Monoclinic Ga10SbP7As2 from first principles

This crystal was built from Ga5P4As (R3m; itself made from GaP by substitution) by replacing 12.5% of the P by Sb in an ordered pattern.

The geometry is from PBEsol (our DFT code, 420 eV cutoff) under symmetry constraints. Single-point runs followed with revPBE (GPAW). Values from the machine-learned potential PET-MAD-S 1.6 follow a separate relaxation.

Computing times, on virtual CPUs of a shared Intel Xeon (Granite Rapids) server
Method | k-points | One run
PBEsol (our DFT code) | 5×3×1 | 2.7 min on 1 CPU
revPBE (GPAW) | 5×3×1 | not given
PET-MAD-S 1.6 | n/a | under 1 s on 1 CPU
One run is the wall time to compute the 20-atom cell from scratch, at fixed geometry with those k-points, plus any analysis of its bands, orbitals and charges, which differs between methods.

The formation energy's elemental references include orthorhombic P.

Method | Band gap (eV) | Formation energy (eV/atom) | Volume per atom (Å³) | Bulk modulus (GPa)
PBEsol | 0.53 | −0.328 | 21.35 | n/a
PET-MAD-S 1.6 | n/a | −0.447 | 21.51 | 71
revPBE | 0.69 | n/a | n/a | n/a

In PBEsol the gap is direct in this ordered cell; the valence edge is mainly Sb p and Ga p; the conduction edge is mainly Ga s and P s.

At 0 K, PET-MAD-S 1.6 finds no imaginary vibration at the zone centre. Its PBEsol energy of mixing from Ga5P4As and Ga5Sb4As in the R3m structure is +21 meV/atom.

The crystal is monoclinic (Pm). Its primitive cell in fractional coordinates:
a, b, c = 3.933, 6.789, 16.149 Å; α, β, γ = 97.96°, 90°, 90°
Sb 0 0.9502 0.8499
P 0.5 0.4506 0.8484
P 0.5 0.0519 0.6437
P 0 0.5444 0.648
P 0 0.1512 0.4488
P 0.5 0.6503 0.4542
P 0.5 0.846 0.0535
P 0 0.3544 0.0498
Ga 0 0.0041 0.0114
Ga 0.5 0.498 0.9983
Ga 0.5 0.1185 0.79
Ga 0 0.5789 0.7951
Ga 0 0.1993 0.5956
Ga 0.5 0.699 0.6023
Ga 0 0.8007 0.4069
Ga 0.5 0.3027 0.4026
Ga 0.5 0.8962 0.2005
Ga 0 0.4026 0.1971
As 0 0.7503 0.2545
As 0.5 0.2507 0.2494